Relaxed structures: HfCuGaAl

In HfCuGaAl, one Ga atom in 8 was replaced by Zn, In or Au. All runs used one cell of 32 atoms, in which the atoms and the lattice relaxed.

HfCuGaAl (Pmmm), relaxed in HISS:
{"group": "Pmmm", "cell": {"a": 3.95, "b": 3.951, "c": 4.064}, "sites": [["Al", "1g", 0, 0.5, 0.5], ["Cu", "1d", 0.5, 0, 0.5], ["Ga", "1f", 0.5, 0.5, 0], ["Hf", "1a", 0, 0, 0]]}

HfCuGaAl (Pmmm), relaxed in HSE06:
{"group": "Pmmm", "cell": {"a": 3.959, "b": 3.966, "c": 4.074}, "sites": [["Al", "1d", 0.5, 0, 0.5], ["Cu", "1g", 0, 0.5, 0.5], ["Ga", "1f", 0.5, 0.5, 0], ["Hf", "1a", 0, 0, 0]]}

Zn substituting for Ga in HfCuGaAl (Pmmm), 1 in 8, relaxed in r2SCAN:
{"group": "Fmmm", "cell": {"a": 8.077, "b": 15.741, "c": 15.795}, "sites": [["Al", "16k", 0.25, 0.1248, 0.25], ["Al", "16o", 0.2476, 0.1222, 0], ["Cu", "16j", 0.25, 0.25, 0.1245], ["Cu", "16n", 0.2472, 0, 0.1244], ["Ga", "4b", 0, 0, 0.5], ["Ga", "8c", 0, 0.25, 0.25], ["Ga", "8h", 0, 0.2496, 0.5], ["Ga", "8i", 0, 0, 0.2495], ["Hf", "16m", 0, 0.1248, 0.3751], ["Hf", "16m", 0, 0.1259, 0.1257], ["Zn", "4a", 0, 0, 0]]}

Zn substituting for Ga in HfCuGaAl (Pmmm), 1 in 8, relaxed in PBEsol:
{"group": "Fmmm", "cell": {"a": 8.05, "b": 15.655, "c": 15.715}, "sites": [["Al", "16k", 0.25, 0.1249, 0.25], ["Al", "16o", 0.2475, 0.1222, 0.5], ["Cu", "16j", 0.25, 0.25, 0.1244], ["Cu", "16n", 0.2473, 0, 0.3754], ["Ga", "4a", 0, 0, 0], ["Ga", "8c", 0, 0.25, 0.25], ["Ga", "8h", 0, 0.2496, 0], ["Ga", "8i", 0, 0, 0.2504], ["Hf", "16m", 0, 0.1248, 0.1249], ["Hf", "16m", 0, 0.1259, 0.3744], ["Zn", "4b", 0, 0, 0.5]]}

Zn substituting for Ga in HfCuGaAl (Pmmm), 1 in 8, relaxed in HISS:
{"group": "Fmmm", "cell": {"a": 8.13, "b": 15.789, "c": 15.83}, "sites": [["Al", "16k", 0.25, 0.1249, 0.25], ["Al", "16o", 0.2476, 0.1224, 0.5], ["Cu", "16j", 0.25, 0.25, 0.1243], ["Cu", "16n", 0.2471, 0, 0.3754], ["Ga", "4a", 0, 0, 0], ["Ga", "8c", 0, 0.25, 0.25], ["Ga", "8h", 0, 0.2495, 0], ["Ga", "8i", 0, 0, 0.2506], ["Hf", "16m", 0, 0.1248, 0.125], ["Hf", "16m", 0, 0.1262, 0.3741], ["Zn", "4b", 0, 0, 0.5]]}

Zn substituting for Ga in HfCuGaAl (Pmmm), 1 in 8, relaxed in HSE06:
{"group": "Fmmm", "cell": {"a": 8.147, "b": 15.857, "c": 15.857}, "sites": [["Al", "16k", 0.25, 0.1249, 0.25], ["Al", "16o", 0.2476, 0.1224, 0.5], ["Cu", "16j", 0.25, 0.25, 0.1244], ["Cu", "16n", 0.2471, 0, 0.3755], ["Ga", "4a", 0, 0, 0], ["Ga", "8c", 0, 0.25, 0.25], ["Ga", "8h", 0, 0.2495, 0], ["Ga", "8i", 0, 0, 0.2506], ["Hf", "16m", 0, 0.1248, 0.125], ["Hf", "16m", 0, 0.1261, 0.3742], ["Zn", "4b", 0, 0, 0.5]]}

In substituting for Ga in HfCuGaAl (Pmmm), 1 in 8, relaxed in r2SCAN:
{"group": "Fmmm", "cell": {"a": 8.083, "b": 15.84, "c": 15.911}, "sites": [["Al", "16j", 0.25, 0.25, 0.1247], ["Al", "16n", 0.2486, 0, 0.1286], ["Cu", "16k", 0.25, 0.1246, 0.25], ["Cu", "16o", 0.2494, 0.1275, 0], ["Ga", "4a", 0, 0, 0], ["Ga", "8c", 0, 0.25, 0.25], ["Ga", "8h", 0, 0.2492, 0.5], ["Ga", "8i", 0, 0, 0.2496], ["Hf", "16m", 0, 0.1253, 0.1248], ["Hf", "16m", 0, 0.1271, 0.3719], ["In", "4b", 0, 0, 0.5]]}

In substituting for Ga in HfCuGaAl (Pmmm), 1 in 8, relaxed in PBEsol:
{"group": "Fmmm", "cell": {"a": 8.059, "b": 15.752, "c": 15.822}, "sites": [["Al", "16j", 0.25, 0.25, 0.1248], ["Al", "16n", 0.2486, 0, 0.1285], ["Cu", "16k", 0.25, 0.1247, 0.25], ["Cu", "16o", 0.2493, 0.1274, 0], ["Ga", "4a", 0, 0, 0], ["Ga", "8c", 0, 0.25, 0.25], ["Ga", "8h", 0, 0.2492, 0.5], ["Ga", "8i", 0, 0, 0.2496], ["Hf", "16m", 0, 0.1253, 0.1248], ["Hf", "16m", 0, 0.1271, 0.3719], ["In", "4b", 0, 0, 0.5]]}

In substituting for Ga in HfCuGaAl (Pmmm), 1 in 8, relaxed in HISS:
{"group": "Fmmm", "cell": {"a": 8.124, "b": 15.885, "c": 15.947}, "sites": [["Al", "16j", 0.25, 0.25, 0.125], ["Al", "16n", 0.2488, 0, 0.3716], ["Cu", "16k", 0.25, 0.1247, 0.25], ["Cu", "16o", 0.2498, 0.1273, 0.5], ["Ga", "4b", 0, 0, 0.5], ["Ga", "8c", 0, 0.25, 0.25], ["Ga", "8h", 0, 0.2494, 0], ["Ga", "8i", 0, 0, 0.2504], ["Hf", "16m", 0, 0.1252, 0.375], ["Hf", "16m", 0, 0.1271, 0.1281], ["In", "4a", 0, 0, 0]]}

In substituting for Ga in HfCuGaAl (Pmmm), 1 in 8, relaxed in HSE06:
{"group": "Fmmm", "cell": {"a": 8.141, "b": 15.923, "c": 16.013}, "sites": [["Al", "16j", 0.25, 0.25, 0.1249], ["Al", "16n", 0.2488, 0, 0.3716], ["Cu", "16k", 0.25, 0.1247, 0.25], ["Cu", "16o", 0.2496, 0.1274, 0.5], ["Ga", "4b", 0, 0, 0.5], ["Ga", "8c", 0, 0.25, 0.25], ["Ga", "8h", 0, 0.2494, 0], ["Ga", "8i", 0, 0, 0.2503], ["Hf", "16m", 0, 0.1252, 0.3751], ["Hf", "16m", 0, 0.1271, 0.1281], ["In", "4a", 0, 0, 0]]}

Au substituting for Ga in HfCuGaAl (Pmmm), 1 in 8, relaxed in r2SCAN:
{"group": "Fmmm", "cell": {"a": 8.089, "b": 15.749, "c": 15.884}, "sites": [["Al", "16k", 0.25, 0.1244, 0.25], ["Al", "16o", 0.2465, 0.1211, 0], ["Au", "4a", 0, 0, 0], ["Cu", "16j", 0.25, 0.25, 0.1231], ["Cu", "16n", 0.25, 0, 0.3732], ["Ga", "4b", 0, 0, 0.5], ["Ga", "8c", 0, 0.25, 0.25], ["Ga", "8h", 0, 0.25, 0], ["Ga", "8i", 0, 0, 0.25], ["Hf", "16m", 0, 0.1255, 0.3752], ["Hf", "16m", 0, 0.1274, 0.1276]]}

Au substituting for Ga in HfCuGaAl (Pmmm), 1 in 8, relaxed in PBEsol:
{"group": "Fmmm", "cell": {"a": 8.06, "b": 15.667, "c": 15.801}, "sites": [["Al", "16k", 0.25, 0.1244, 0.25], ["Al", "16o", 0.2466, 0.1212, 0], ["Au", "4a", 0, 0, 0], ["Cu", "16j", 0.25, 0.25, 0.1231], ["Cu", "16n", 0.2496, 0, 0.1266], ["Ga", "4b", 0, 0, 0.5], ["Ga", "8c", 0, 0.25, 0.25], ["Ga", "8h", 0, 0.25, 0.5], ["Ga", "8i", 0, 0, 0.25], ["Hf", "16m", 0, 0.1254, 0.3752], ["Hf", "16m", 0, 0.1274, 0.1276]]}

Au substituting for Ga in HfCuGaAl (Pmmm), 1 in 8, relaxed in HISS:
{"group": "Fmmm", "cell": {"a": 8.159, "b": 15.775, "c": 15.901}, "sites": [["Al", "16k", 0.25, 0.1244, 0.25], ["Al", "16o", 0.2459, 0.1204, 0], ["Au", "4a", 0, 0, 0], ["Cu", "16j", 0.25, 0.25, 0.1225], ["Cu", "16n", 0.2492, 0, 0.1266], ["Ga", "4b", 0, 0, 0.5], ["Ga", "8c", 0, 0.25, 0.25], ["Ga", "8h", 0, 0.25, 0.5], ["Ga", "8i", 0, 0, 0.2502], ["Hf", "16m", 0, 0.1256, 0.3753], ["Hf", "16m", 0, 0.1274, 0.1277]]}

Au substituting for Ga in HfCuGaAl (Pmmm), 1 in 8, relaxed in HSE06:
{"group": "Fmmm", "cell": {"a": 8.166, "b": 15.854, "c": 15.933}, "sites": [["Al", "16k", 0.25, 0.1244, 0.25], ["Al", "16o", 0.2459, 0.1204, 0.5], ["Au", "4b", 0, 0, 0.5], ["Cu", "16j", 0.25, 0.25, 0.1228], ["Cu", "16n", 0.2495, 0, 0.3734], ["Ga", "4a", 0, 0, 0], ["Ga", "8c", 0, 0.25, 0.25], ["Ga", "8h", 0, 0.25, 0.5], ["Ga", "8i", 0, 0, 0.2499], ["Hf", "16m", 0, 0.1256, 0.1247], ["Hf", "16m", 0, 0.1274, 0.3723]]}
